Computed properties of Eu2Ag2Al (Immm)

Eu2Ag2Al was built from Sr2Ag2Al (Immm) by replacing Sr by Ca, then replacing Ca by Eu.

Our DFT code relaxed the cell in PBEsol, with our DFT code's soft PAW datasets, plane waves to 420 eV, Gaussian smearing of 0.1 eV. That geometry also served for PBEsol+U (VASP; U = 6 eV on Eu f). A copy was also relaxed with the hybrid HSE06 (our DFT code).

Computing times, on virtual CPUs of a shared AMD EPYC server
Method | k-points | One run
PBEsol (our DFT code) | 11×11×11 | 75 s on 2 CPUs
PBEsol+U (VASP) | 11×11×11 | not given
r2SCAN (our DFT code) | 11×11×11 | 2.7 min on 2 CPUs
HISS (our DFT code) | 9×9×9 | 2.8 min on 16 CPUs
HSE06 (our DFT code) | 9×9×9 | 1.7 min on 16 CPUs
One run is the wall time to compute the 5-atom cell from scratch, at fixed geometry with those k-points, plus any analysis of its bands, orbitals and charges, which differs between methods.

PBEsol: Without U the 4f levels lie too near the Fermi level. HSE06: An open 4f shell can settle in one of several states, which need not be the lowest. PBEsol+U: An open 4f shell can settle in one of several states. HSE06 tends to make a metal's bands too wide and its moments too large, so a GGA is often nearer to measurement. Bulk Eu2Ag2Al was computed with parallel spins. At its relaxed geometry under PBEsol, the lower of two antiparallel starts ends within 15 meV per magnetic atom, so the true order is left open.

Property | Method and value
Formation energy (eV/atom) | PBEsol gives −0.343, HSE06 gives −0.291
Spin moment per atom (μB) | PBEsol gives 2.81, HSE06 gives 2.88, PBEsol+U gives 2.89
Volume per atom (Å³) | PBEsol gives 24.06, HSE06 gives 26.85
Bulk modulus (GPa) | PBEsol gives 54

It has no band gap in PBEsol, and the states at the Fermi level are mainly Eu f. It has none in HISS or HSE06 either.

At 0 K, PBEsol finds no imaginary vibration at the zone centre.

The crystal is orthorhombic (Immm). Its primitive cell in POSCAR format:
Eu2Ag2Al
1.0
-2.2612 2.8916 4.5991
2.2612 -2.8916 4.5991
2.2612 2.8916 -4.5991
Al Eu Ag
1 2 2
Direct
0 0.5 0.5
0.3011 0.3011 0
0.6989 0.6989 0
0.2577 0 0.2577
0.7423 0 0.7423